Tetragonal In4SbS3 from first principles

This crystal was built from In4AsS3 (I4/mmm) by replacing As by Sb.

We optimised the atoms and lattice with plane-wave PBEsol, keeping the symmetry. For comparison we relaxed it with the hybrid HSE06 and the machine-learned potential PET-OMat-S.

Computing times, on virtual CPUs of a shared AMD EPYC server
Method | k-points | One run
PBEsol | 9×9×9 | 45 s on 1 CPU
r2SCAN | 9×9×9 | 78 s on 1 CPU
HSE06 | 7×7×7 | 37 s on 8 CPUs
PET-OMat-S | n/a | under 1 s on 1 CPU
One run is the wall time to compute the 8-atom cell from scratch, at fixed geometry with those k-points, plus any analysis of its bands, orbitals and charges, which differs between methods.

The formation energy's elemental references include the S8 molecule. HSE06 tends to make a metal's bands too wide and its moments too large, so a GGA is often nearer to measurement. The density of states is a broadened average over interpolated bands, and can be 20% or more from the value at the Fermi level itself.

The crystal is tetragonal (I4/mmm). Its primitive cell in JSON:
{"lattice_angstrom": [[-2.866, 2.866, 5.6458], [2.866, -2.866, 5.6458], [2.866, 2.866, -5.6458]], "species": ["S", "S", "S", "Sb", "In", "In", "In", "In"], "fractional": [[0.5, 0.5, 0.0], [0.75, 0.25, 0.5], [0.25, 0.75, 0.5], [0.0, 0.0, 0.0], [0.5, 0.0, 0.5], [0.0, 0.5, 0.5], [0.26, 0.26, 0.0], [0.74, 0.74, 0.0]]}

Property | Method and value
Formation energy (eV/atom) | PBEsol gives −0.369, HSE06 gives −0.357, PET-OMat-S gives −0.328
Volume per atom (Å³) | PBEsol gives 23.19, HSE06 gives 23.74, PET-OMat-S gives 24.55
Bulk modulus (GPa) | PBEsol gives 65, HSE06 gives 63, PET-OMat-S gives 60
Density of states at E_F (states/eV per atom) | PBEsol gives 0.37, HSE06 gives 0.31

It has no band gap in PBEsol, and the states at the Fermi level are mainly In s and S p. It has none in HSE06 either.

At 0 K, PBEsol finds no imaginary vibration at the zone centre, though HSE06 finds it unstable, with imaginary vibration at the zone centre (down to 40i cm⁻¹).